Relaxed structures: La3Al2

The amount of Ga in La3Al2 was varied, by putting it in place of one Al atom in cells of 20 and 10 atoms. In each cell the atoms and the lattice relaxed.

La3Al2 (P4/mbm), relaxed in rMS-RPBEl (VASP):
{"group": "P4/mbm", "cell": {"a": 8.136, "c": 4.74}, "sites": [["Al", "4g", 0.1157, 0.3843, 0], ["La", "2a", 0, 0, 0], ["La", "4h", 0.1731, 0.6731, 0.5]]}

La3Al2 (P4/mbm), relaxed in r2SCAN+D3(BJ)+SOC (our DFT code):
{"group": "P4/mbm", "cell": {"a": 8.095, "c": 4.717}, "sites": [["Al", "4g", 0.1149, 0.3851, 0], ["La", "2a", 0, 0, 0], ["La", "4h", 0.1738, 0.6738, 0.5]]}

La3Al2 (P4/mbm), relaxed in HSE06 (our DFT code):
{"group": "P4/mbm", "cell": {"a": 8.149, "c": 4.764}, "sites": [["Al", "4g", 0.1148, 0.3852, 0], ["La", "2a", 0, 0, 0], ["La", "4h", 0.1735, 0.6735, 0.5]]}

Ga substituting for Al in La3Al2 (P4/mbm), 12.5% Ga, relaxed in r2SCAN (our DFT code) (doubtful: differences from other cells or methods may come from unequal k-meshes, smearings or other settings):
{"group": "Imm2", "cell": {"a": 9.512, "b": 11.475, "c": 11.481}, "sites": [["Al", "2a", 0, 0, 0.6333], ["Al", "2a", 0, 0, 0.8631], ["Al", "2b", 0, 0.5, 0.1372], ["Al", "4d", 0, 0.1144, 0.2512], ["Al", "4d", 0, 0.3852, 0.7517], ["Ga", "2b", 0, 0.5, 0.3632], ["La", "4c", 0.2487, 0.5, 0.5762], ["La", "4c", 0.2496, 0, 0.4258], ["La", "4d", 0, 0.2468, 0.0006], ["La", "4d", 0, 0.2584, 0.4974], ["La", "8e", 0.2499, 0.3268, 0.2494]]}

Ga substituting for Al in La3Al2 (P4/mbm), 12.5% Ga, relaxed in PBEsol (our DFT code) (doubtful: differences from other cells or methods may come from unequal k-meshes, smearings or other settings):
{"group": "Imm2", "cell": {"a": 9.28, "b": 11.294, "c": 11.274}, "sites": [["Al", "2a", 0, 0, 0.6293], ["Al", "2a", 0, 0, 0.8634], ["Al", "2b", 0, 0.5, 0.1324], ["Al", "4d", 0, 0.1164, 0.253], ["Al", "4d", 0, 0.383, 0.7535], ["Ga", "2b", 0, 0.5, 0.3629], ["La", "4c", 0.2484, 0.5, 0.5779], ["La", "4c", 0.2499, 0, 0.4258], ["La", "4d", 0, 0.243, 0.0014], ["La", "4d", 0, 0.2618, 0.4984], ["La", "8e", 0.2493, 0.328, 0.248]]}

Ga substituting for Al in La3Al2 (P4/mbm), 12.5% Ga, relaxed in rMS-RPBEl (VASP) (doubtful: differences from other cells or methods may come from unequal k-meshes, smearings or other settings):
{"group": "Imm2", "cell": {"a": 9.458, "b": 11.481, "c": 11.463}, "sites": [["Al", "2a", 0, 0, 0.6311], ["Al", "2a", 0, 0, 0.8634], ["Al", "2b", 0, 0.5, 0.1344], ["Al", "4d", 0, 0.1154, 0.252], ["Al", "4d", 0, 0.384, 0.7526], ["Ga", "2b", 0, 0.5, 0.3645], ["La", "4c", 0.2484, 0.5, 0.5774], ["La", "4c", 0.2496, 0, 0.4256], ["La", "4d", 0, 0.2446, 0.0009], ["La", "4d", 0, 0.26, 0.4977], ["La", "8e", 0.2496, 0.3278, 0.2486]]}

Ga substituting for Al in La3Al2 (P4/mbm), 12.5% Ga, relaxed in r2SCAN+D3(BJ)+SOC (our DFT code) (doubtful: differences from other cells or methods may come from unequal k-meshes, smearings or other settings):
{"group": "Imm2", "cell": {"a": 9.438, "b": 11.406, "c": 11.409}, "sites": [["Al", "2a", 0, 0, 0.633], ["Al", "2a", 0, 0, 0.8632], ["Al", "2b", 0, 0.5, 0.1368], ["Al", "4d", 0, 0.1145, 0.2513], ["Al", "4d", 0, 0.385, 0.7518], ["Ga", "2b", 0, 0.5, 0.3633], ["La", "4c", 0.2486, 0.5, 0.576], ["La", "4c", 0.2497, 0, 0.426], ["La", "4d", 0, 0.2466, 0.0007], ["La", "4d", 0, 0.2584, 0.4974], ["La", "8e", 0.2499, 0.3266, 0.2494]]}

Ga substituting for Al in La3Al2 (P4/mbm), 12.5% Ga, relaxed in HSE06 (our DFT code) (doubtful: differences from other cells or methods may come from unequal k-meshes, smearings or other settings):
{"group": "Imm2", "cell": {"a": 9.534, "b": 11.487, "c": 11.487}, "sites": [["Al", "2a", 0, 0, 0.6331], ["Al", "2a", 0, 0, 0.8631], ["Al", "2b", 0, 0.5, 0.1364], ["Al", "4d", 0, 0.1145, 0.2512], ["Al", "4d", 0, 0.3851, 0.7518], ["Ga", "2b", 0, 0.5, 0.3637], ["La", "4c", 0.2489, 0.5, 0.5766], ["La", "4c", 0.2494, 0, 0.4258], ["La", "4d", 0, 0.2464, 0.0004], ["La", "4d", 0, 0.258, 0.4977], ["La", "8e", 0.25, 0.3268, 0.2491]]}

Ga substituting for Al in La3Al2 (P4/mbm), 25% Ga, relaxed in r2SCAN (our DFT code) (doubtful: differences from other cells or methods may come from unequal k-meshes, smearings or other settings):
10
Lattice="0 0 4.7395 8.0997 -0.0017 0 -0.0017 8.0997 0" pbc="T T T"
Al 4.987 0.936 0
Al 0.906 3.095 0
La 3.971 4.161 0
Al 7.144 4.955 0
Ga 3.142 7.193 0
La 0.11 8.022 0
La 2.667 1.401 2.37
La 6.663 2.612 2.37
La 1.4 5.451 2.37
La 5.45 6.716 2.37

Ga substituting for Al in La3Al2 (P4/mbm), 25% Ga, relaxed in PBEsol (our DFT code) (doubtful: differences from other cells or methods may come from unequal k-meshes, smearings or other settings):
10
Lattice="0 0 4.6434 7.9506 -0.0139 0 -0.0139 7.9506 0" pbc="T T T"
Al 4.93 0.948 0
Al 0.886 3.004 0
La 3.857 4.094 0
Al 6.973 4.854 0
Ga 3.076 7.059 0
La 0.112 7.84 0
La 2.632 1.372 2.322
La 6.536 2.553 2.322
La 1.359 5.341 2.322
La 5.341 6.6 2.322

Ga substituting for Al in La3Al2 (P4/mbm), 25% Ga, relaxed in rMS-RPBEl (VASP) (doubtful: differences from other cells or methods may come from unequal k-meshes, smearings or other settings):
10
Lattice="0 0 4.7158 8.0915 -0.0221 0 -0.0221 8.0915 0" pbc="T T T"
Al 4.998 0.941 0
Al 0.9 3.077 0
La 3.946 4.155 0
Al 7.112 4.935 0
Ga 3.102 7.159 0
La 0.098 8.003 0
La 2.675 1.393 2.358
La 6.651 2.594 2.358
La 1.381 5.438 2.358
La 5.428 6.71 2.358

Ga substituting for Al in La3Al2 (P4/mbm), 25% Ga, relaxed in r2SCAN+D3(BJ)+SOC (our DFT code) (doubtful: differences from other cells or methods may come from unequal k-meshes, smearings or other settings):
10
Lattice="0 0 4.7036 8.0485 -0.0058 0 -0.0058 8.0485 0" pbc="T T T"
Al 4.96 0.933 0
Al 0.897 3.07 0
La 3.937 4.136 0
Al 7.092 4.919 0
Ga 3.12 7.147 0
La 0.108 7.964 0
La 2.65 1.394 2.352
La 6.616 2.589 2.352
La 1.39 5.417 2.352
La 5.415 6.672 2.352

Ga substituting for Al in La3Al2 (P4/mbm), 25% Ga, relaxed in HSE06 (our DFT code) (doubtful: differences from other cells or methods may come from unequal k-meshes, smearings or other settings):
10
Lattice="0 0 4.7492 8.1098 -0.0144 0 -0.0144 8.1098 0" pbc="T T T"
Al 5.003 0.941 0
Al 0.896 3.091 0
La 3.959 4.166 0
Al 7.138 4.944 0
Ga 3.134 7.197 0
La 0.104 8.021 0
La 2.677 1.405 2.375
La 6.664 2.602 2.375
La 1.386 5.448 2.375
La 5.453 6.725 2.375
